Crystal record: AgGaGeSe4 (I-4)

AgGaGeSe4 was built from AgInSiSe4 (I-4; itself a constructed crystal) by replacing In by Ga, then replacing Si by Ge.

Our DFT code relaxed the cell in r2SCAN, with our DFT code's soft PAW datasets, plane waves to 500 eV, Gaussian smearing of 0.02 eV. That geometry also served for the hybrid HSE06 (our DFT code). A copy was also relaxed with PBEsol (our DFT code) and the machine-learned potential PET-OMat-S.

Computing times, on virtual CPUs of a shared AMD EPYC server
Method | k-points | One run
r2SCAN (our DFT code) | 7×7×7 | 2.1 min on 1 CPU
PBEsol (our DFT code) | 7×7×7 | 76 s on 1 CPU
r2SCAN+D3(BJ) (GPAW) | 7×7×7 | not given
HSE06 (our DFT code) | 4×4×4 | 64 s on 2 CPUs
HISS (our DFT code) | 4×4×4 | 70 s on 2 CPUs
PET-OMat-S | n/a | under 1 s on 1 CPU
One run is the wall time to compute the 7-atom cell from scratch, at fixed geometry with those k-points, plus any analysis of its bands, orbitals and charges, which differs between methods.

{"space_group": "I-4 (No. 82)", "abc_angstrom": [5.834, 5.834, 10.491], "angles": [90, 90, 90], "sites": [["Ge", "2b", 0, 0, 0.5], ["Se", "8g", 0.2238, 0.2364, 0.3631], ["Ag", "2a", 0, 0, 0], ["Ga", "2d", 0.5, 0, 0.25]]}

Ga has 4 Se at 2.43 Å; Ag has 4 Se at 2.65 Å; Ge has 4 Se at 2.38 Å.

Band gap (eV): r2SCAN gives 1.61, HSE06 gives 2.21, PBEsol gives 1.04
Formation energy (eV/atom): r2SCAN gives −0.453, PBEsol gives −0.352, PET-OMat-S gives −0.382
Volume per atom (Å³): r2SCAN gives 25.50, PBEsol gives 24.37, PET-OMat-S gives 26.43
Mean static permittivity: r2SCAN gives 10.2
Bulk modulus (GPa): PBEsol gives 36, PET-OMat-S gives 30
Harmonic-mean electron mass (m_e): r2SCAN gives 0.184, PBEsol gives 0.125

In r2SCAN the valence edge is mainly Se p.

A sample of this composition has been made, with a cell that fits I-42d (Dang et al., 2022).

At 0 K, r2SCAN finds no imaginary vibration at the zone centre.